Relaxed structures: KHg2InSe4

Shear strain was applied to KHg2InSe4 between [100] and [010]. The strain is the decrease of the right angle between them, in hundredths of a radian. Indices refer to the conventional cell of the ordered crystal (I222). Only the atoms relaxed in the strained cells.

KHg2InSe4 (I222), relaxed in WC (GPAW):
{"group": "I222", "cell": {"a": 6.921, "b": 8.027, "c": 8.643}, "sites": [["Hg", "4j", 0, 0.5, 0.1822], ["In", "2c", 0, 0, 0.5], ["K", "2a", 0, 0, 0], ["Se", "8k", 0.2156, 0.1898, 0.3274]]}

KHg2InSe4 (I222), +1.5% shear strain between [100] and [010], relaxed in r2SCAN (our DFT code):
{"group": "C2", "cell": {"a": 10.696, "b": 8.793, "c": 6.962, "beta": 129.75}, "sites": [["Hg", "2b", 0, 0.3193, 0.5], ["Hg", "2b", 0, 0.6804, 0.5], ["In", "2a", 0, 0.4996, 0], ["K", "2a", 0, 0.9995, 0], ["Se", "4c", 0.1829, 0.6714, 0.9633], ["Se", "4c", 0.1834, 0.3292, 0.3983]]}

KHg2InSe4 (I222), +3% shear strain between [100] and [010], relaxed in r2SCAN (our DFT code):
{"group": "C2", "cell": {"a": 10.616, "b": 8.793, "c": 6.963, "beta": 129.24}, "sites": [["Hg", "2b", 0, 0.3193, 0.5], ["Hg", "2b", 0, 0.6803, 0.5], ["In", "2a", 0, 0.4993, 0], ["K", "2a", 0, 0.999, 0], ["Se", "4c", 0.1826, 0.6716, 0.9607], ["Se", "4c", 0.1837, 0.3294, 0.3961]]}

KHg2InSe4 (I222), +3% shear strain between [100] and [010], relaxed in PBEsol (our DFT code):
{"group": "C2", "cell": {"a": 10.458, "b": 8.647, "c": 6.899, "beta": 129.54}, "sites": [["Hg", "2b", 0, 0.3186, 0.5], ["Hg", "2b", 0, 0.6814, 0.5], ["In", "2a", 0, 0.4996, 0], ["K", "2a", 0, 0.9984, 0], ["Se", "4c", 0.1878, 0.6739, 0.9662], ["Se", "4c", 0.1884, 0.3271, 0.3999]]}

KHg2InSe4 (I222), +4.5% shear strain between [100] and [010], relaxed in r2SCAN (our DFT code):
{"group": "C2", "cell": {"a": 10.537, "b": 8.793, "c": 6.964, "beta": 128.74}, "sites": [["Hg", "2b", 0, 0.3195, 0.5], ["Hg", "2b", 0, 0.6801, 0.5], ["In", "2a", 0, 0.499, 0], ["K", "2a", 0, 0.9983, 0], ["Se", "4c", 0.1824, 0.6718, 0.958], ["Se", "4c", 0.1839, 0.3297, 0.3939]]}

KHg2InSe4 (I222), +4.5% shear strain between [100] and [010], relaxed in PBEsol (our DFT code):
{"group": "C2", "cell": {"a": 10.379, "b": 8.647, "c": 6.9, "beta": 129.04}, "sites": [["Hg", "2b", 0, 0.3187, 0.5], ["Hg", "2b", 0, 0.6812, 0.5], ["In", "2a", 0, 0.4994, 0], ["K", "2a", 0, 0.9976, 0], ["Se", "4c", 0.1877, 0.6741, 0.9635], ["Se", "4c", 0.1885, 0.3274, 0.3974]]}

KHg2InSe4 (I222), +4.5% shear strain between [100] and [010], relaxed in WC (GPAW):
{"group": "C2", "cell": {"a": 10.363, "b": 8.643, "c": 6.923, "beta": 129.29}, "sites": [["Hg", "2b", 0, 0.3178, 0.5], ["Hg", "2b", 0, 0.6815, 0.5], ["In", "2a", 0, 0.4995, 0], ["K", "2a", 0, 0.9973, 0], ["Se", "4c", 0.1894, 0.6735, 0.9665], ["Se", "4c", 0.1902, 0.3285, 0.3983]]}
